Tetragonal BaMnAsBi from first principles

BaMnAsBi was built from BaMnSbBi (I4/mmm; itself made from BaMnSb2 by substitution) by replacing Sb by As.

We optimised the atoms and lattice with plane-wave PBE in our DFT code, keeping the symmetry. We then ran PBE+U (VASP; U = 3.9 eV on Mn d) on the result. For comparison we relaxed it with the machine-learned potential PET-OMat-S.

Computing times, on virtual CPUs of a shared Intel Xeon (Granite Rapids) server
Method | k-points | One run
PBE (our DFT code) | 6×6×6 | 3.4 min on 1 CPU
PBE+U (VASP) | 6×6×6 | not given
r2SCAN (our DFT code) | 6×6×6 | 2.9 min on 2 CPUs
HSE06 (our DFT code) | 3×3×3 | 5.3 min on 2 CPUs
PET-OMat-S | n/a | under 1 s on 1 CPU
One run is the wall time to compute the 8-atom cell from scratch, at fixed geometry with those k-points, plus any analysis of its bands, orbitals and charges, which differs between methods.

Spin-orbit coupling is left out of the properties listed below, though the crystal holds Bi. The formation energy's elemental references include antiferromagnetic fcc Mn. Bulk BaMnAsBi was computed with one antiparallel order, which can lower its symmetry. At its relaxed geometry under PBE, the parallel order ends about 375 meV per magnetic atom higher, and no other order was tried.

data_BaMnAsBi
_symmetry_space_group_name_H-M 'I4/mmm'
_symmetry_Int_Tables_number 139
_cell_length_a 4.436
_cell_length_b 4.436
_cell_length_c 23.505
_cell_angle_alpha 90
_cell_angle_beta 90
_cell_angle_gamma 90
loop_
_atom_site_label
_atom_site_fract_x
_atom_site_fract_y
_atom_site_fract_z
Mn1 0 0.5 0.25
As1 0 0 0.3066
Ba1 0 0 0.1237
Bi1 0 0.5 0

At 0 K, PBE finds no imaginary vibration at the zone centre, though PET-OMat-S finds a vibration that is very soft or unstable.

Band gap (eV): PBE gives 0.00, PBE+U gives 0.16
Formation energy (eV/atom): PBE gives −0.619, PET-OMat-S gives −0.515
Volume per atom (Å³): PBE gives 28.91, PET-OMat-S gives 29.57
Bulk modulus (GPa): PBE gives 41
Shear modulus (GPa): PBE gives 27
Debye temperature from elasticity (K): PBE gives 213
Highest TO phonon at Γ (cm⁻¹): PBE gives 202, PET-OMat-S gives 200

It has no band gap in PBE.